Relaxed structures: CdZnO2

Films of CdZnO2 were cut with (010) or (110) faces. Each has the bulk's composition, and bare surfaces. Indices refer to the conventional cell of the ordered crystal (Cmc21). The in-plane lattice was held at the bulk's, and all atoms relaxed.

CdZnO2 (Cmc21), relaxed in r2SCAN+D3(BJ):
{"group": "Cmc2_1", "cell": {"a": 3.129, "b": 12.531, "c": 5.204}, "sites": [["Cd", "4a", 0, 0.0578, 0.9975], ["O", "4a", 0, 0.1975, 0.2553], ["O", "4a", 0, 0.4435, 0.1834], ["Zn", "4a", 0, 0.3103, 0.9877]]}

The (010) surface of CdZnO2 (Cmc21), 12.6 Å film, relaxed in r2SCAN+D3(BJ):
16
Lattice="5.2035 0 0 0 3.1285 0 0 0 24.1945" pbc="T T F"
O 1.017 1.564 6.511
Cd 2.381 0 6.802
Zn 5.158 1.564 8.108
O 3.948 0 8.299
O 1.352 1.564 9.598
Zn 2.559 0 9.761
Cd 0.018 1.564 11.344
O 3.589 0 11.406
O 0.987 0 12.788
Cd 2.62 1.564 12.85
Zn 5.161 0 14.434
O 3.954 1.564 14.596
O 1.346 0 15.895
Zn 2.556 1.564 16.086
Cd 4.983 0 17.392
O 3.619 1.564 17.683

The (110) surface of CdZnO2 (Cmc21), 9.1 Å film, relaxed in HSE06 (doubtful: the cells may differ in a second way, such as a distortion that only some of them made, so their differences needn't come from the stated change):
24
Lattice="5.2076 0 0 0 6.5263 0 0 0 21.7753" pbc="T T F"
O 0.969 0.625 6.632
Cd 0.039 2.445 6.882
O 1.239 4.132 7.003
Zn 0.106 5.608 7.199
Cd 2.469 0.659 8.203
O 3.672 2.451 8.381
Zn 2.514 4.032 8.464
O 3.882 5.512 8.489
O 1.07 0.609 9.974
Cd 5.064 2.414 10.121
O 1.309 4.087 10.104
Zn 5.12 5.55 10.115
Cd 2.46 0.61 11.654
Zn 2.517 4 11.66
O 3.913 5.463 11.671
O 3.673 2.415 11.801
O 1.278 4.038 13.286
Zn 5.118 5.518 13.312
O 1.068 0.573 13.394
Cd 5.073 2.364 13.572
Zn 2.71 3.942 14.576
O 3.843 5.418 14.772
Cd 2.643 0.579 14.894
O 3.573 2.399 15.143

The (110) surface of CdZnO2 (Cmc21), 9.1 Å film, relaxed in PBEsol (doubtful: the cells may differ in a second way, such as a distortion that only some of them made, so their differences needn't come from the stated change):
24
Lattice="5.179 0 0 0 6.5109 0 0 0 21.7753" pbc="T T F"
O 0.969 0.607 6.605
Cd 0.071 2.428 6.979
O 1.255 4.131 7.004
Zn 0.118 5.597 7.243
Cd 2.453 0.646 8.195
O 3.633 2.442 8.424
Zn 2.493 4.023 8.483
O 3.855 5.487 8.505
O 1.046 0.601 9.953
O 1.298 4.083 10.109
Zn 5.083 5.53 10.117
Cd 5.03 2.409 10.156
Cd 2.441 0.607 11.619
Zn 2.493 3.998 11.659
O 3.887 5.444 11.666
O 3.636 2.415 11.822
O 1.266 4.041 13.27
Zn 5.082 5.504 13.292
O 1.043 0.575 13.351
Cd 5.042 2.371 13.581
Zn 2.707 3.93 14.533
Cd 2.66 0.589 14.796
O 3.844 5.396 14.772
O 3.558 2.409 15.17

The (110) surface of CdZnO2 (Cmc21), 9.1 Å film, relaxed in r2SCAN (doubtful: the cells may differ in a second way, such as a distortion that only some of them made, so their differences needn't come from the stated change):
24
Lattice="5.2108 0 0 0 6.4974 0 0 0 21.7753" pbc="T T F"
O 0.959 0.617 6.6
Cd 0.04 2.44 6.946
O 1.263 4.126 7.032
Zn 0.111 5.588 7.226
Cd 2.467 0.643 8.17
O 3.66 2.435 8.428
Zn 2.515 4.014 8.499
O 3.888 5.475 8.5
O 1.061 0.602 9.94
O 1.316 4.078 10.121
Zn 5.124 5.521 10.108
Cd 5.065 2.407 10.163
Cd 2.46 0.603 11.612
Zn 2.519 3.987 11.667
O 3.921 5.43 11.654
O 3.666 2.409 11.836
O 1.055 0.575 13.347
O 1.283 4.033 13.276
Zn 5.121 5.494 13.277
Cd 5.072 2.368 13.605
Zn 2.717 3.919 14.55
O 3.868 5.382 14.743
Cd 2.645 0.57 14.829
O 3.565 2.393 15.176

The (110) surface of CdZnO2 (Cmc21), 9.1 Å film, relaxed in r2SCAN+D3(BJ) (doubtful: the cells may differ in a second way, such as a distortion that only some of them made, so their differences needn't come from the stated change):
24
Lattice="5.2035 0 0 0 6.4582 0 0 0 21.7753" pbc="T T F"
O 0.957 0.628 6.585
Cd 0.03 2.44 6.969
O 1.273 4.111 7.042
Zn 0.111 5.567 7.226
Cd 2.46 0.643 8.154
O 3.656 2.422 8.454
Zn 2.511 3.995 8.517
O 3.886 5.449 8.5
O 1.061 0.603 9.922
O 1.315 4.056 10.131
Zn 5.115 5.491 10.102
Cd 5.057 2.395 10.186
Cd 2.455 0.597 11.589
O 3.917 5.394 11.644
Zn 2.514 3.959 11.673
O 3.662 2.389 11.853
O 1.054 0.57 13.321
O 1.284 4.001 13.275
Zn 5.112 5.455 13.259
Cd 5.062 2.349 13.621
Zn 2.713 3.884 14.549
O 3.875 5.34 14.733
Cd 2.631 0.552 14.806
O 3.559 2.364 15.19
